Orthorhombic SrNi2Ge2O7 from first principles

The starting structure is that of BaZn2Si2O7 (Cmcm), with Zn replaced by Ni, Ba replaced by Sr, and Si replaced by Ge.

Method
VASP relaxed the atoms and the lattice in PBE+U, with PBE PAW potentials (O, Ni_pv, Ge_d, Sr_sv), a 520 eV cutoff, Gaussian smearing of 0.05 eV, U = 6.2 eV on Ni d and 4×4×3 k-points along the computed cell's own vectors. r2SCAN was run once at that geometry, with no U, from the same starting spins. The spins are collinear and spin–orbit coupling is left out, so no moment has an orbital part. An atom's moment is the part within a sphere round it, so the atoms' moments needn't add up to the cell's. In a test, such moments on V to Ni lay typically 0.2 to 0.4 μB from measured ordered moments. In a test, a search of spin orders like the one below ended with antiparallel spins for three in four known antiferromagnets, and with parallel ones for seven in eight ferromagnets.

Computing times, on virtual CPUs of a shared Intel Xeon server
Method | k-points | Work | Runs | Total CPU time
PBE+U (VASP) | 4×4×3 | 1 cell of 24 atoms, relaxed | 8 | 8.3 h
r2SCAN (VASP) | 4×4×3 | 1 cell of 24 atoms, fixed geometry | 1 | 1.9 h
A total includes any relaxation, mostly from another method's geometry, and further runs for band edges, spin states, other properties or references, whose cells and meshes can differ.

The PBE+U formation energy is against the pure elements, each relaxed by the same method but with no U on Ni. It includes the fitted corrections of Wang et al. (2021) that the Materials Project uses: −0.687 eV for each O and −2.541 eV for each Ni. In a test on known compounds, such values lay typically 0.05 eV per atom from measured enthalpies, and over 0.18 in one case of ten. It doesn't show whether the crystal is stable against other compounds.

Results
Net spin moment of the 24-atom cell: PBE+U gives 0.00 μB, r2SCAN gives 0.00 μB
Formation energy: PBE+U gives −2.039 eV/atom
Volume: PBE+U gives 14.69 Å³ per atom

In PBE+U the state given has antiparallel spins that cancel, and a gap at the computed k-points. Its spins started with sizes of 3 μB on Ni. The crystal was first relaxed from a start with parallel spins, and two other patterns of signs were then tried at that geometry. The lower lay 5 meV per atom of Ni below the first state, so it was relaxed in its turn and is the one given. The first had parallel spins, with a net moment of 8.00 μB for this cell. So small a difference leaves the true order open. The relaxation kept the symmetry of the atoms and their starting spins. Any distortions of under 0.02 Å were then averaged out.

Structure
The crystal is orthorhombic (Cmcm). Its 24-atom cell in fractional coordinates:
a, b, c = 7.632, 7.632, 6.952 Å; α, β, γ = 90°, 90°, 60.54°
O 0.8121 0.7611 0.25
O 0.4282 0.8145 0.4669
O 0.7611 0.8121 0.75
O 0.4282 0.8145 0.0331
O 0.1879 0.2389 0.75
O 0.9355 0.0645 0.75
O 0.5718 0.1855 0.5331
O 0.1855 0.5718 0.4669
O 0.5718 0.1855 0.9669
O 0.8145 0.4282 0.9669
O 0.0645 0.9355 0.25
O 0.1855 0.5718 0.0331
O 0.8145 0.4282 0.5331
O 0.2389 0.1879 0.25
Ni 0.2814 0.2814 0.5
Ni 0.7186 0.7186 0.5
Ni 0.2814 0.2814 0
Ni 0.7186 0.7186 0
Ge 0.6917 0.0723 0.75
Ge 0.9277 0.3083 0.75
Ge 0.0723 0.6917 0.25
Ge 0.3083 0.9277 0.25
Sr 0.7339 0.2661 0.25
Sr 0.2661 0.7339 0.75

Spin moments in μB, in the same order of atoms:
PBE+U: 0.00 −0.03 0.00 0.03 0.00 0.00 0.03 0.03 −0.03 0.03 0.00 −0.03 −0.03 0.00 1.81 −1.81 −1.81 1.81 0.00 0.00 0.00 0.00 0.00 0.00
r2SCAN: 0.00 −0.06 0.00 0.06 0.00 0.00 0.06 0.06 −0.06 0.06 0.00 −0.06 −0.06 0.00 1.69 −1.69 −1.69 1.69 0.00 0.00 0.00 0.00 0.00 0.00